Relaxed structures: Mo2AsP

Films of Mo2AsP with (010) faces were cut to different thicknesses. Each has the bulk's composition, and bare surfaces. Indices refer to the conventional cell of the ordered crystal (Pmc21). The in-plane lattice was held at the bulk's, and all atoms relaxed.

The (010) surface of Mo2AsP (Pmc21), 6.4 Å film, relaxed in PBE (VASP):
8
Lattice="5.878 0 0 0 3.3147 0 0 0 18.5972" pbc="T T F"
Mo 5.669 1.657 6.757
P 4.114 0 7.335
As 1.885 1.657 7.998
Mo 0.088 0 8.938
Mo 3.027 0 9.659
As 4.824 1.657 10.599
P 1.175 0 11.263
Mo 2.73 1.657 11.841

The (010) surface of Mo2AsP (Pmc21), 12.8 Å film, relaxed in PBE (VASP):
16
Lattice="5.878 0 0 0 3.3147 0 0 0 24.9825" pbc="T T F"
Mo 5.638 1.657 6.78
P 4.106 0 7.378
As 1.894 1.657 7.966
Mo 0.127 0 8.924
Mo 2.966 0 9.663
As 4.788 1.657 10.478
P 1.151 0 11.352
Mo 2.843 1.657 12.078
Mo 5.782 1.657 12.904
P 4.09 0 13.63
As 1.849 1.657 14.504
Mo 0.027 0 15.32
Mo 3.066 0 16.059
As 4.833 1.657 17.017
P 1.167 0 17.604
Mo 2.699 1.657 18.202

The (010) surface of Mo2AsP (Pmc21), 19.2 Å film, relaxed in PBE (VASP):
24
Lattice="5.878 0 0 0 3.3147 0 0 0 31.3678" pbc="T T F"
Mo 5.635 1.657 6.773
P 4.104 0 7.375
As 1.888 1.657 7.967
Mo 0.123 0 8.92
Mo 2.965 0 9.662
As 4.789 1.657 10.478
P 1.145 0 11.351
Mo 2.846 1.657 12.08
Mo 5.784 1.657 12.887
P 4.074 0 13.643
As 1.861 1.657 14.5
Mo 0.055 0 15.272
Mo 2.994 0 16.096
As 4.8 1.657 16.868
P 1.135 0 17.724
Mo 2.845 1.657 18.481
Mo 5.785 1.657 19.288
P 4.084 0 20.017
As 1.85 1.657 20.89
Mo 0.026 0 21.706
Mo 3.063 0 22.447
As 4.827 1.657 23.401
P 1.164 0 23.993
Mo 2.696 1.657 24.594
